Relaxed structures from a DFT study of interstitial As in HfS2 (P-3m1)

They can include metastable forms and reference structures, such as a clean host or a free molecule. Learned potentials proposed many of the starting structures, and made any amorphous part.

A periodic cell (1 As, 18 Hf and 36 S atoms, charge +2, net moment 1 μB), relaxed in DD-RSH-CAM:
55
Lattice="10.8913 0 0 5.4457 9.4321 0 0 0 11.7602" pbc="T T T"
Hf 5.451 3.144 0.056
Hf 9.078 3.161 0.101
Hf 12.692 3.178 0.076
Hf 7.318 6.261 0.087
Hf 14.472 6.264 0.067
Hf 9.117 9.405 0.094
Hf 12.683 9.422 0.104
Hf 16.326 9.425 0.438
S 3.607 2.082 1.468
S 7.244 2.101 1.507
S 5.44 5.27 1.462
S 9.1 5.259 1.51
S 12.678 5.253 1.497
S 10.882 8.345 1.506
S 10.896 2.176 1.601
S 7.329 8.342 1.587
S 14.446 8.333 1.597
S 1.889 1.102 4.392
S 9.008 1.091 4.4
S 5.438 7.257 4.385
S 5.452 1.089 4.481
S 3.657 4.182 4.493
S 7.233 4.176 4.479
S 10.895 4.162 4.526
S 9.091 7.331 4.478
S 12.727 7.351 4.523
Hf 0.01 0.006 5.551
Hf 3.651 0.008 5.882
Hf 7.216 0.031 5.891
Hf 1.863 3.171 5.921
Hf 9.015 3.174 5.898
Hf 3.646 6.256 5.914
Hf 7.255 6.278 5.887
Hf 10.88 6.289 5.932
Hf 5.439 3.151 6
S 7.199 8.422 7.25
S 10.887 1.989 7.295
S 10.89 8.407 7.348
S 14.606 8.447 7.302
S 3.61 2.077 7.376
S 7.276 2.089 7.381
S 9.047 5.24 7.351
S 12.725 5.245 7.357
S 5.45 5.274 7.378
As 10.883 0.006 8.871
S 1.727 0.989 10.447
S 5.447 1.027 10.399
S 3.61 4.192 10.391
S 7.283 4.193 10.397
S 10.887 4.158 10.371
S 9.06 7.346 10.367
S 12.722 7.353 10.371
S 9.137 1.013 10.499
S 5.446 7.443 10.454
Hf 10.894 6.281 11.749

A periodic cell (1 As, 18 Hf and 36 S atoms, charge +1), relaxed in DD-RSH-CAM:
55
Lattice="10.8913 0 0 5.4457 9.4321 0 0 0 11.7602" pbc="T T T"
Hf 5.471 3.143 0.043
Hf 5.49 9.42 0.205
S 3.652 2.08 1.414
S 7.293 2.087 1.423
S 9.096 5.227 1.403
S 12.723 5.234 1.405
S 5.476 5.256 1.425
S 10.914 8.378 1.39
S 10.922 2.232 1.517
S 7.473 8.303 1.479
S 14.379 8.311 1.514
As 0.005 0.007 2.952
S 1.963 1.123 4.356
S 8.868 1.131 4.392
S 10.866 4.179 4.446
S 5.418 7.208 4.357
S 5.428 1.059 4.483
S 3.618 4.205 4.466
S 7.244 4.21 4.468
S 9.046 7.348 4.45
S 12.691 7.355 4.453
Hf 10.85 0.015 5.684
Hf 10.874 6.295 5.826
Hf 5.426 3.152 5.895
Hf 9.045 3.172 5.921
Hf 12.692 3.171 5.903
Hf 7.27 6.286 5.92
Hf 14.47 6.288 5.918
Hf 9.082 9.426 5.931
Hf 12.666 9.424 5.948
S 10.874 2.034 7.24
S 7.162 8.435 7.242
S 3.597 2.097 7.337
S 12.666 5.25 7.321
S 5.419 5.276 7.328
S 9.071 5.26 7.333
S 10.861 8.353 7.339
S 14.577 8.428 7.268
S 7.243 2.101 7.353
S 5.48 1.082 10.293
S 3.675 4.186 10.311
S 7.272 4.176 10.295
S 10.918 4.162 10.306
S 9.096 7.332 10.277
S 12.744 7.338 10.295
S 1.761 1.006 10.372
S 9.183 0.998 10.395
S 5.467 7.407 10.395
Hf 3.676 0.007 11.683
Hf 7.261 0.01 11.703
Hf 1.87 3.149 11.714
Hf 9.069 3.149 11.713
Hf 3.651 6.266 11.729
Hf 7.294 6.263 11.709
Hf 10.913 6.287 11.737

A periodic cell (1 As, 18 Hf and 36 S atoms, net moment 1 μB), relaxed in DD-RSH-CAM:
55
Lattice="10.8913 0 0 5.4457 9.4321 0 0 0 11.7602" pbc="T T T"
Hf 7.227 6.193 0.003
Hf 1.783 3.014 0.194
S 7.222 1.994 1.325
S 14.489 8.286 1.349
S 3.817 1.899 1.367
S 10.644 1.872 1.392
S 5.413 5.114 1.364
S 9.047 5.118 1.385
S 7.232 8.308 1.366
S 10.846 8.285 1.36
S 12.703 5.331 1.512
As 12.668 3.349 2.812
S 1.828 1.042 4.359
S 3.887 4.426 4.438
S 5.484 1.183 4.466
S 9.095 1.185 4.477
S 7.291 4.3 4.515
S 10.67 4.42 4.464
S 9.101 7.45 4.488
S 12.734 7.43 4.482
S 5.482 7.452 4.484
Hf 12.733 3.3 5.567
Hf 3.688 0.121 5.902
Hf 7.292 0.106 5.854
Hf 10.89 0.118 5.914
Hf 7.282 6.395 5.922
Hf 5.49 3.264 5.98
Hf 9.087 3.256 6.004
Hf 10.904 6.412 5.963
Hf 14.567 6.409 5.95
S 3.55 2.261 7.221
S 11.03 2.26 7.242
S 12.739 5.264 7.245
S 7.291 8.53 7.33
S 14.543 8.516 7.348
S 7.275 2.169 7.379
S 5.479 5.362 7.408
S 9.091 5.371 7.412
S 10.919 8.528 7.351
S 5.426 0.925 10.19
S 9.028 0.935 10.199
S 7.243 4.137 10.232
S 1.782 1.028 10.326
S 3.502 4.062 10.334
S 5.438 7.22 10.251
S 9.032 7.213 10.252
S 12.669 7.182 10.286
S 10.95 4.063 10.366
Hf 5.424 3.035 11.593
Hf 9.023 3.03 11.628
Hf 3.665 6.204 11.66
Hf 10.79 6.205 11.686
Hf 5.409 9.341 11.652
Hf 9.053 9.342 11.653
Hf 12.675 9.325 11.686

A periodic cell (1 As, 18 Hf and 36 S atoms, charge -1), relaxed in DD-RSH-CAM:
55
Lattice="10.8913 0 0 5.4457 9.4321 0 0 0 11.7602" pbc="T T T"
Hf 1.882 3.134 0.045
Hf 3.572 0.096 0.16
S 7.297 2.16 1.212
S 5.522 5.22 1.204
S 9.058 5.22 1.281
S 14.511 8.373 1.321
S 10.617 2.008 1.378
S 4.158 2.313 1.383
S 12.748 5.271 1.402
S 7.084 8.175 1.37
S 10.93 8.395 1.426
As 2.211 1.515 2.054
S 7.22 4.162 4.441
S 12.677 7.317 4.445
S 5.361 0.996 4.502
S 9.076 1 4.497
S 3.546 4.134 4.503
S 10.904 4.134 4.491
S 5.405 7.353 4.496
S 9.041 7.366 4.491
S 1.775 1.014 4.742
Hf 5.409 3.12 5.889
Hf 9.038 3.127 5.88
Hf 7.232 6.258 5.876
Hf 10.861 6.263 5.864
Hf 14.485 6.256 5.881
Hf 12.666 9.414 5.885
Hf 16.278 9.393 6.039
Hf 12.661 3.129 6.069
Hf 9.049 9.392 6.066
S 7.226 2.072 7.314
S 5.411 5.216 7.309
S 9.052 5.22 7.301
S 3.653 2.102 7.416
S 10.782 2.102 7.41
S 12.665 5.277 7.365
S 7.218 8.276 7.409
S 10.909 8.32 7.366
S 14.436 8.328 7.368
S 7.353 4.227 10.057
S 5.399 0.965 10.221
S 9.081 1.003 10.169
S 3.574 4.217 10.184
S 5.422 7.353 10.165
S 1.878 1.072 10.304
S 10.998 4.221 10.271
S 12.704 7.336 10.254
S 9.15 7.447 10.3
Hf 5.541 3.197 11.369
Hf 9.139 3.151 11.541
Hf 7.309 6.33 11.537
Hf 16.324 9.418 11.634
Hf 7.237 0.025 11.666
Hf 3.653 6.273 11.665
Hf 10.899 6.307 11.712

A periodic cell (18 Hf and 36 S atoms), relaxed in HSE06:
54
Lattice="10.8913 0 0 5.4457 9.4321 0 0 0 11.7602" pbc="T T T"
Hf 1.798 3.08 -0.001
Hf 7.241 6.224 -0.001
S 3.614 2.031 1.426
S 7.241 2.032 1.425
S 10.873 2.032 1.426
S 5.427 5.178 1.425
S 9.058 5.177 1.426
S 12.688 5.176 1.425
S 7.243 8.324 1.426
S 10.875 8.32 1.425
S 14.503 8.32 1.426
S 1.826 1.101 4.443
S 5.456 1.101 4.447
S 9.088 1.102 4.445
S 3.64 4.247 4.444
S 7.273 4.245 4.445
S 10.904 4.247 4.442
S 5.459 7.391 4.445
S 9.085 7.39 4.444
S 12.716 7.387 4.444
Hf 3.64 0.054 5.88
Hf 7.275 0.053 5.873
Hf 10.904 0.055 5.88
Hf 5.456 3.201 5.88
Hf 9.09 3.201 5.88
Hf 12.717 3.198 5.872
Hf 7.272 6.343 5.876
Hf 10.9 6.346 5.881
Hf 14.533 6.347 5.882
S 3.641 2.148 7.314
S 7.273 2.148 7.31
S 10.903 2.148 7.316
S 5.457 5.294 7.314
S 9.085 5.292 7.314
S 12.717 5.293 7.311
S 7.271 8.436 7.314
S 10.902 8.441 7.313
S 14.534 8.441 7.314
S 1.798 0.985 10.319
S 5.429 0.987 10.318
S 9.057 0.987 10.316
S 3.612 4.129 10.315
S 7.242 4.131 10.319
S 10.875 4.129 10.317
S 5.429 7.271 10.316
S 9.056 7.271 10.316
S 12.688 7.274 10.316
Hf 5.426 3.079 11.75
Hf 3.612 6.225 11.749
Hf 10.871 6.225 11.749
Hf 5.427 9.366 11.748
Hf 9.059 9.364 11.749
Hf 9.058 3.079 11.751
Hf 12.69 9.366 11.755

A periodic cell (18 Hf and 36 S atoms), relaxed in DD-RSH-CAM:
54
Lattice="10.8913 0 0 5.4457 9.4321 0 0 0 11.7602" pbc="T T T"
Hf 1.793 3.086 0.001
Hf 7.236 6.23 0.001
S 3.609 2.035 1.43
S 7.235 2.038 1.428
S 10.868 2.037 1.43
S 5.421 5.183 1.429
S 9.053 5.182 1.43
S 12.682 5.182 1.429
S 7.237 8.33 1.43
S 10.87 8.326 1.429
S 14.497 8.324 1.429
S 1.826 1.104 4.441
S 5.457 1.104 4.445
S 9.089 1.105 4.444
S 7.273 4.248 4.444
S 3.641 4.251 4.442
S 10.904 4.25 4.441
S 5.46 7.394 4.444
S 9.085 7.394 4.443
S 12.715 7.389 4.442
Hf 3.64 0.058 5.882
Hf 7.275 0.055 5.873
Hf 10.904 0.058 5.882
Hf 5.455 3.204 5.882
Hf 9.091 3.204 5.882
Hf 12.717 3.2 5.872
Hf 7.272 6.346 5.878
Hf 10.9 6.348 5.883
Hf 14.533 6.351 5.883
S 3.64 2.152 7.319
S 7.273 2.151 7.314
S 10.904 2.152 7.321
S 5.457 5.297 7.319
S 9.086 5.295 7.32
S 12.717 5.295 7.315
S 7.271 8.439 7.319
S 10.902 8.444 7.317
S 14.535 8.445 7.319
S 1.792 0.99 10.317
S 5.424 0.992 10.315
S 9.05 0.992 10.313
S 3.606 4.135 10.312
S 7.236 4.137 10.317
S 10.87 4.134 10.315
S 5.423 7.275 10.314
S 9.05 7.276 10.314
S 12.683 7.279 10.314
Hf 5.419 3.085 11.749
Hf 3.606 6.23 11.749
Hf 10.865 6.231 11.749
Hf 5.421 9.371 11.748
Hf 9.054 9.369 11.749
Hf 9.052 3.084 11.751
Hf 12.684 9.372 11.756

A periodic cell (1 As, 18 Hf and 36 S atoms, charge +2, net moment 1 μB), relaxed in HSE06:
55
Lattice="10.8913 0 0 5.4457 9.4321 0 0 0 11.7602" pbc="T T T"
Hf 5.451 3.146 0.011
S 10.899 1.984 1.303
S 7.212 8.412 1.252
S 14.619 8.438 1.308
S 3.624 2.073 1.391
S 7.285 2.081 1.397
S 9.062 5.235 1.363
S 12.736 5.234 1.373
S 5.46 5.266 1.392
S 10.898 8.401 1.362
As 5.453 9.427 2.89
S 5.44 1.031 4.411
S 3.603 4.194 4.4
S 7.281 4.197 4.408
S 10.877 4.165 4.378
S 9.053 7.348 4.376
S 12.717 7.359 4.383
S 1.722 0.991 4.463
S 9.126 1.018 4.52
S 5.442 7.448 4.469
Hf 5.447 3.148 5.826
Hf 12.681 3.184 5.843
Hf 10.888 6.285 5.76
Hf 14.464 6.267 5.838
Hf 9.072 3.159 5.874
Hf 7.315 6.262 5.861
Hf 9.116 9.404 5.869
Hf 12.678 9.43 5.88
Hf 10.873 0 6.208
S 3.6 2.088 7.234
S 5.434 5.273 7.231
S 7.235 2.11 7.283
S 9.095 5.262 7.282
S 12.672 5.256 7.267
S 10.876 8.346 7.28
S 10.893 2.181 7.372
S 7.321 8.345 7.356
S 14.44 8.335 7.366
S 1.899 1.096 10.166
S 9.017 1.085 10.177
S 5.446 7.25 10.162
S 5.464 1.083 10.253
S 3.667 4.174 10.264
S 7.245 4.167 10.251
S 10.906 4.159 10.301
S 9.105 7.323 10.252
S 12.739 7.344 10.295
Hf 0.02 0.001 11.325
Hf 3.661 0.003 11.654
Hf 7.225 0.024 11.666
Hf 1.875 3.163 11.694
Hf 9.026 3.168 11.674
Hf 3.655 6.247 11.688
Hf 7.268 6.268 11.658
Hf 10.897 6.284 11.706

A periodic cell (1 As, 18 Hf and 36 S atoms, charge +2, net moment 1 μB), relaxed in DD-RSH-CAM:
55
Lattice="10.8913 0 0 5.4457 9.4321 0 0 0 11.7602" pbc="T T T"
Hf 5.449 3.145 0.012
S 10.896 1.984 1.304
S 7.205 8.417 1.258
S 14.617 8.44 1.309
S 3.619 2.073 1.394
S 7.286 2.082 1.399
S 9.064 5.237 1.371
S 12.729 5.237 1.378
S 5.458 5.27 1.393
S 10.896 8.4 1.369
As 5.453 9.427 2.89
S 5.443 1.03 4.404
S 3.611 4.194 4.393
S 7.275 4.195 4.401
S 10.881 4.16 4.379
S 9.054 7.349 4.374
S 12.72 7.358 4.378
S 1.724 0.988 4.463
S 9.134 1.014 4.516
S 5.445 7.447 4.467
Hf 5.447 3.144 5.824
Hf 12.692 3.184 5.844
Hf 10.891 6.285 5.76
Hf 14.467 6.264 5.837
Hf 9.068 3.162 5.872
Hf 7.317 6.257 5.861
Hf 9.121 9.406 5.87
Hf 12.678 9.428 5.878
Hf 16.322 9.428 6.213
S 3.606 2.087 7.242
S 5.435 5.268 7.234
S 7.234 2.106 7.285
S 9.098 5.262 7.285
S 12.674 5.256 7.27
S 10.88 8.345 7.284
S 10.895 2.184 7.372
S 7.327 8.342 7.361
S 14.439 8.332 7.369
S 1.9 1.098 10.163
S 5.461 1.084 10.249
S 9.011 1.088 10.173
S 7.242 4.168 10.249
S 5.445 7.247 10.16
S 9.104 7.326 10.248
S 3.666 4.174 10.261
S 10.904 4.164 10.297
S 12.733 7.345 10.29
Hf 0.017 0.003 11.32
Hf 3.663 0.004 11.655
Hf 7.22 0.023 11.666
Hf 1.871 3.167 11.695
Hf 9.025 3.172 11.674
Hf 3.648 6.247 11.687
Hf 7.271 6.268 11.66
Hf 10.892 6.287 11.707
